Crystal record: ZnIn2GeAs4 (I-42m)

This crystal was modelled from ZnIn2SnAs4 (I-42m) by replacing Sn by Ge.

How was it computed?
Structure relaxed by PBEsol in the program VASP. Relaxed separately: the hybrid HSE06 (VASP), the machine-learned potential PET-OMat-S and r2SCAN (GPAW).

Computing times, on virtual CPUs of a shared AMD EPYC server
Method | k-points | One run
PBEsol (VASP) | 5×5×5 | not given
r2SCAN (GPAW) | 5×5×5 | 5.5 min on 4 CPUs
PBEsol0 (VASP) | 3×3×3 | not given
HSE06 (VASP) | 3×3×3 | not given
PET-OMat-S | n/a | under 1 s on 1 CPU
One run is the wall time to compute the 8-atom cell from scratch, at fixed geometry with those k-points, plus any analysis of its bands, orbitals and charges, which differs between methods. Semilocal runs correct the energies, forces and stresses of PBEsol0 (VASP) and HSE06 (VASP) for a coarse k-mesh, and a single run's time leaves them out.

The HSE06 k-mesh is coarse, which can put its gap about 0.1 eV off.

What does the calculation predict?
Property | Method and value
Band gap (eV) | PBEsol gives 0.00, HSE06 gives 0.65, r2SCAN gives 0.25
Formation energy (eV/atom) | PBEsol gives −0.138, HSE06 gives −0.287, PET-OMat-S gives −0.174, r2SCAN gives −0.293
Volume per atom (Å³) | PBEsol gives 25.28, HSE06 gives 25.44, PET-OMat-S gives 26.56, r2SCAN gives 25.35
Bulk modulus (GPa) | PBEsol gives 61, PET-OMat-S gives 53, r2SCAN gives 64
Harmonic-mean electron mass (m_e) | HSE06 gives 0.039
Harmonic-mean hole mass (m_e) | HSE06 gives 0.10

It has no band gap in PBEsol. The hybrid PBEsol0 in the program VASP disagrees on the band gap, giving 1.32 eV.

What is known of its stability?
At 0 K, PBEsol finds no imaginary vibration at the zone centre.

Where are the atoms?
The crystal is tetragonal (I-42m). Its primitive cell in extended XYZ format, in Å:
8
Lattice="-2.9349 2.9349 5.87 2.9349 -2.9349 5.87 2.9349 2.9349 -5.87" pbc="T T T"
Zn 0 0 0
As -1.46 1.46 7.211
As 1.46 1.46 4.529
As 1.46 -1.46 7.211
As 1.474 1.474 -1.341
In 2.935 0 2.935
In 0 2.935 2.935
Ge 0 0 5.87

Zn has 4 As at 2.48 Å; In has 4 As at 2.62 Å; Ge has 4 As at 2.46 Å.